Computed properties of Ca2LaNbO6 (C2/m)

This crystal was modelled from Ba2LaNbO6 (C2/m) by replacing Ba by Ca.

We optimised the atoms and lattice with plane-wave r2SCAN in our DFT code, keeping the symmetry. We then ran the hybrid HSE06 (our DFT code) on the result. For comparison we relaxed it with PBEsol (our DFT code).

Computing times, on virtual CPUs of a shared AMD EPYC server
Method | k-points | One run
r2SCAN (our DFT code) | 5×5×5 | 49 s on 1 CPU
PBEsol (our DFT code) | 5×5×5 | 26 s on 1 CPU
r2SCAN+D3(BJ)-ATM (our DFT code) | 5×5×5 | 30 s on 1 CPU
HSE06 (our DFT code) | 3×3×3 | 38 s on 1 CPU
DD-RSH-CAM (our DFT code) | 3×3×3 | 62 s on 1 CPU
RPA@r2SCAN (VASP) | n/a | not given
One run is the wall time to compute the 10-atom cell from scratch, at fixed geometry with those k-points, plus any analysis of its bands, orbitals and charges, which differs between methods. One run of DD-RSH-CAM (our DFT code) leaves out the run for its permittivity. The RPA's time for a cell covers about twenty starts of its program, on the primitive cell and several k-meshes, which count as one run.

data_Ca2LaNbO6
_symmetry_space_group_name_H-M 'C2/m'
_symmetry_Int_Tables_number 12
_cell_length_a 9.948
_cell_length_b 5.891
_cell_length_c 5.798
_cell_angle_alpha 90
_cell_angle_beta 122.78
_cell_angle_gamma 90
loop_
_atom_site_label
_atom_site_fract_x
_atom_site_fract_y
_atom_site_fract_z
O1 0.284 0 0.1435
O2 0.0799 0.2645 0.3561
Nb1 0 0.5 0.5
Ca1 0.2468 0 0.7094
La1 0 0 0

Ca has 5 O at 2.34 to 2.40 Å; La has 6 O at 2.36 to 2.48 Å; Nb has 6 O at 1.99 to 2.02 Å.

Property | r2SCAN | HSE06 | PBEsol
Band gap (eV) | 3.47 | 4.47 | 3.00
Formation energy (eV/atom) | −3.260 | n/a | −3.070
Volume per atom (Å³) | 14.29 | n/a | 14.04
Bulk modulus (GPa) | n/a | n/a | 136
Harmonic-mean electron mass (m_e) | 0.938 | n/a | 0.877
Harmonic-mean hole mass (m_e) | 2.25 | n/a | 2.15

In r2SCAN the gap is indirect; the valence edge is mainly O p; the conduction edge is mainly Nb d and La d. The hybrid DD-RSH-CAM in our DFT code disagrees on the band gap, giving 5.71 eV.

At 0 K, r2SCAN finds it unstable, with imaginary vibration at the zone centre (down to 56i cm⁻¹). The RPA's numerical error is about 5 meV per atom in a crystal with a clear gap and 15 in one without, or at times three times that, so it doesn't resolve smaller differences. In RPA@r2SCAN (VASP), at the r2SCAN geometry, this crystal's formation energy from the elements is −3.186 eV/atom.